Relaxed structures: BaSr4O5

Films of BaSr4O5 with (010) faces were cut to different thicknesses. Each has the bulk's composition, and bare surfaces. The in-plane lattice was held at the bulk's, and all atoms relaxed.

The (010) surface of BaSr4O5 (Immm), 5.2 Å film, relaxed in PBEsol (Quantum ESPRESSO):
20
Lattice="18.4497 0 0 0 3.6683 0 0 0 15.6065" pbc="T T F"
Ba 0 0 6.222
Sr 3.771 0 6.518
Sr 14.679 0 6.518
O 1.982 1.834 6.528
O 16.468 1.834 6.528
Sr 7.394 0 6.702
Sr 11.056 0 6.702
O 5.586 1.834 6.697
O 12.864 1.834 6.697
O 9.225 1.834 6.859
O 0 0 8.747
O 3.639 0 8.91
O 14.81 0 8.91
Sr 1.831 1.834 8.905
Sr 16.618 1.834 8.905
O 7.243 0 9.079
O 11.207 0 9.079
Sr 5.454 1.834 9.088
Sr 12.995 1.834 9.088
Ba 9.225 1.834 9.385

The (010) surface of BaSr4O5 (Immm), 7.8 Å film, relaxed in PBEsol (Quantum ESPRESSO):
30
Lattice="18.4497 0 0 0 3.6683 0 0 0 18.213" pbc="T T F"
Ba 0 0 6.421
Sr 7.363 0 6.532
Sr 11.087 0 6.532
O 9.225 1.834 6.512
Sr 3.747 0 6.608
Sr 14.703 0 6.608
O 1.97 1.834 6.628
O 5.578 1.834 6.617
O 12.871 1.834 6.617
O 16.48 1.834 6.628
O 0 0 9.106
O 3.682 0 9.106
O 7.261 0 9.106
O 11.189 0 9.106
O 14.767 0 9.106
Sr 1.863 1.834 9.106
Sr 5.527 1.834 9.106
Ba 9.225 1.834 9.106
Sr 12.922 1.834 9.106
Sr 16.587 1.834 9.106
Sr 3.747 0 11.605
Sr 14.703 0 11.605
O 1.97 1.834 11.585
O 5.578 1.834 11.596
O 12.871 1.834 11.596
O 16.48 1.834 11.585
Sr 7.363 0 11.681
Sr 11.087 0 11.681
O 9.225 1.834 11.701
Ba 0 0 11.792

The (010) surface of BaSr4O5 (Immm), 10.4 Å film, relaxed in PBEsol (Quantum ESPRESSO):
40
Lattice="18.4497 0 0 0 3.6683 0 0 0 20.8195" pbc="T T F"
Ba 0 0 6.327
Sr 3.768 0 6.582
Sr 7.371 0 6.602
Sr 11.079 0 6.602
Sr 14.681 0 6.582
O 1.993 1.834 6.591
O 9.225 1.834 6.631
O 16.457 1.834 6.591
O 5.586 1.834 6.665
O 12.863 1.834 6.665
O 0 0 8.899
Sr 1.879 1.834 9.023
Sr 16.571 1.834 9.023
O 3.667 0 9.062
O 7.257 0 9.109
O 11.193 0 9.109
O 14.783 0 9.062
Sr 5.515 1.834 9.143
Sr 12.935 1.834 9.143
Ba 9.225 1.834 9.204
Ba 0 0 11.616
Sr 3.71 0 11.677
Sr 14.74 0 11.677
O 1.968 1.834 11.71
O 16.482 1.834 11.71
Sr 7.346 0 11.796
Sr 11.104 0 11.796
O 5.558 1.834 11.758
O 12.892 1.834 11.758
O 9.225 1.834 11.921
O 0 0 14.189
O 3.638 0 14.154
O 7.232 0 14.229
O 11.218 0 14.229
O 14.811 0 14.154
Sr 1.854 1.834 14.217
Sr 5.456 1.834 14.238
Sr 12.993 1.834 14.238
Sr 16.596 1.834 14.217
Ba 9.225 1.834 14.492
